Relaxed structures: In2O3

One point defect at a time was put into In2O3: In vacancy (site 1 of 2); In vacancy (site 2 of 2); H interstitial. The perfect cell has 40 atoms. Its lattice was held, and the atoms relaxed.

A neutral H interstitial in In2O3 (Ia-3), 40-atom cell, relaxed in PBE (VASP):
41
Lattice="-5.1492 5.1492 5.1492 5.1492 -5.1492 5.1492 5.1492 5.1492 -5.1492" pbc="T T T"
In 2.555 2.545 -2.531
In 7.716 2.567 -2.507
In 4.8 5.145 -2.513
In 2.585 7.691 -2.533
O 6.261 1.57 -1.178
O 4.001 3.536 -1.179
O 1.57 1.177 -1.098
O 3.581 6.348 -1.086
In 7.715 0.318 0.041
In 2.564 4.798 0.033
In 5.116 2.536 0.374
In 0.025 7.74 0.539
O 3.54 1.176 1.177
O 1.094 3.568 1.234
O 1.591 6.35 1.2
O -1.129 1.568 1.261
O -1.244 6.243 1.541
O 6.359 1.102 1.623
O 3.905 3.987 1.636
O 1.23 -1.113 1.666
In 4.824 -0.097 2.533
In 2.493 2.555 2.544
In 0.326 5.132 2.616
H 4.954 2.375 3.406
O 6.356 -1.168 3.594
O 1.281 1.108 3.631
O -1.237 4.007 3.595
O 3.915 6.295 3.619
O 4.266 1.76 3.788
O 3.566 -1.139 4.049
O 6.227 3.499 3.98
O 1.582 3.907 4.045
In 5.135 -2.586 4.842
In 0.005 2.562 4.845
In -2.59 4.782 5.176
In 2.483 0.251 5.252
O 3.551 3.915 6.342
O 1.538 -1.277 6.361
O 1.102 1.556 6.418
O -1.163 3.509 6.387
In 0.299 -0.012 7.779
